RhNiCuZn (F-43m)

The starting structure is a calculated one from the Alexandria database (agm001340592).

How was it computed?
r2SCAN: meta-GGA DFT (our DFT code), gave the structure
HSE06: hybrid DFT (our DFT code), at the r2SCAN geometry
PBEsol: plane-wave DFT (our DFT code), relaxed for itself
PBEsol+SOC: plane-wave DFT (VASP), at the r2SCAN geometry

Computing times, on virtual CPUs of a shared AMD EPYC server
Method | k-points | One run
r2SCAN (our DFT code) | 12×12×12 | 38 s on 1 CPU
r2SCAN (VASP) | 12×12×12 | not given
PBEsol (our DFT code) | 12×12×12 | 22 s on 1 CPU
PBEsol+SOC (VASP) | 12×12×12 | not given
v2-sregTM (VASP) | 12×12×12 | not given
r2SCAN+rVV10 (our DFT code) | 12×12×12 | 19 s on 1 CPU
HSE06 (our DFT code) | 11×11×11 | 33 s on 8 CPUs
PBEsol+DMFT (w2dynamics) | 10×10×10 | not given
One run is the wall time to compute the 4-atom cell from scratch, at fixed geometry with those k-points, plus any analysis of its bands, orbitals and charges, which differs between methods. DMFT's k-points and times are for primitive cells, which can have fewer atoms, and one run covers its bands and all the iterations of its loop.

The properties listed below are for a state with no moment on Ni. The Fermi velocity is from interpolated bands, which at times puts it 10 to 20% too low. HSE06 tends to make a metal's bands too wide and its moments too large, so a GGA is often nearer to measurement. The density of states is a broadened average over interpolated bands, and can be 20% or more from the value at the Fermi level itself.

What does the calculation predict?
Property | Method and value
Formation energy (eV/atom) | r2SCAN gives −0.106, PBEsol gives −0.091
Volume per atom (Å³) | r2SCAN gives 12.21, PBEsol gives 12.08
Bulk modulus (GPa) | PBEsol gives 196
Density of states at E_F (states/eV per atom) | r2SCAN gives 1.18, HSE06 gives 0.63, PBEsol gives 1.38, PBEsol+SOC gives 1.36
Shear modulus (GPa) | PBEsol gives 46
Highest phonon at Γ (cm⁻¹) | PBEsol gives 249
Mean Fermi velocity (10⁵ m/s) | r2SCAN gives 2.5, HSE06 gives 4.7, PBEsol gives 2.1

It has no band gap in r2SCAN, and the states at the Fermi level are mainly Ni d and Rh d. It has none in HSE06 either. Dynamical mean-field theory (PBEsol+DMFT in w2dynamics; U = 8.5 eV and J = 0.93 eV on Ni d; U = 4.5 eV and J = 0.67 eV on Rh d) describes the paramagnet at 600 K. Such results depend on U and J. The paramagnet is a Fermi liquid. It has a mass enhancement of 1.7 and no large unscreened d moment.

What is known of its stability?
At 0 K, PBEsol finds no imaginary vibration at the zone centre.

Where are the atoms?
data_RhNiCuZn
_symmetry_space_group_name_H-M 'F-43m'
_symmetry_Int_Tables_number 216
_cell_length_a 5.803
_cell_length_b 5.803
_cell_length_c 5.803
_cell_angle_alpha 90
_cell_angle_beta 90
_cell_angle_gamma 90
loop_
_atom_site_label
_atom_site_fract_x
_atom_site_fract_y
_atom_site_fract_z
Ni1 0 0 0
Cu1 0.25 0.25 0.25
Zn1 0.25 0.25 0.75
Rh1 0 0 0.5